Crystal record: FeWS2Se2 (C2/m)

This crystal was derived from SnMoS2Se2 (C2/m; itself made from SnS2 by substitution) by replacing Mo by W, then replacing Sn by Fe.

Method
We optimised the atoms and lattice with plane-wave r2SCAN+rVV10 in our DFT code, keeping the symmetry. We then ran the hybrid HSE06 (our DFT code) on the result. For comparison we relaxed it with rVV10 (our DFT code).

Computing times, on virtual CPUs of a shared AMD EPYC server
Method | k-points | One run
r2SCAN+rVV10 (our DFT code) | 10×7×10 | 1.8 min on 2 CPUs
r2SCAN+rVV10 (VASP) | 10×7×10 | not given
rVV10 (our DFT code) | 10×7×10 | 2.4 min on 1 CPU
r2SCAN (our DFT code) | 10×7×10 | 70 s on 2 CPUs
HLE17 (VASP) | 10×7×10 | not given
HSE06 (our DFT code) | 8×6×8 | 89 s on 8 CPUs
PBEsol+DMFT (w2dynamics) | 10×6×10 | not given
One run is the wall time to compute the 6-atom cell from scratch, at fixed geometry with those k-points, plus any analysis of its bands, orbitals and charges, which differs between methods. DMFT's k-points and times are for primitive cells, which can have fewer atoms, and one run covers its bands and all the iterations of its loop.

A machine-learned potential finds that this structure, once disturbed, distorts and gains at least 124 meV per atom. r2SCAN+rVV10 tends to overstate a metal's moments. The formation energy's elemental references include the S8 molecule. HSE06 tends to make a metal's bands too wide and its moments too large, so a GGA is often nearer to measurement. The density of states is a broadened average over interpolated bands, and can be 20% or more from the value at the Fermi level itself. Bulk FeWS2Se2 was computed with parallel spins. At its relaxed geometry under rVV10, the lower of two antiparallel starts ends within 15 meV per magnetic atom, so the true order is left open. That test may not hold for r2SCAN+rVV10, which finds much larger moments.

Structure
Monoclinic, C2/m (No. 12), with a = 13.191 Å, b = 3.302 Å, c = 5.937 Å, β = 115.6°
S 4i (0.6180, 0, 0.286)
Se 4i (0.1320, 0, 0.792)
W 2a (0, 0, 0)
Fe 2d (0, 1/2, 1/2)

Properties
Property | r2SCAN+rVV10 | HSE06 | rVV10
Formation energy (eV/atom) | −0.414 | n/a | −0.350
Spin moment per atom (μB) | 0.50 | 0.64 | 0.34
Volume per atom (Å³) | 19.43 | n/a | 19.56
Density of states at E_F (states/eV per atom) | 0.50 | 0.30 | 0.77
Highest phonon at Γ (cm⁻¹) | n/a | n/a | 344

It has no band gap in r2SCAN+rVV10. It has none in HSE06 either. Dynamical mean-field theory (PBEsol+DMFT in w2dynamics; U = 6.6 eV and J = 0.82 eV on Fe d; a static U of 3 eV on S p and 3 eV on Se p) describes the paramagnet at 600 K. Such results depend on U and J, and some true Mott insulators stay metals. The paramagnet is a metal whose quasiparticles are damped, so its mass enhancement is rough. It has a mass enhancement of 2.9 and unscreened d moments of up to 1.7 μB.

Stability
At 0 K, rVV10 finds it unstable, with imaginary vibration at the zone centre (down to 146i cm⁻¹).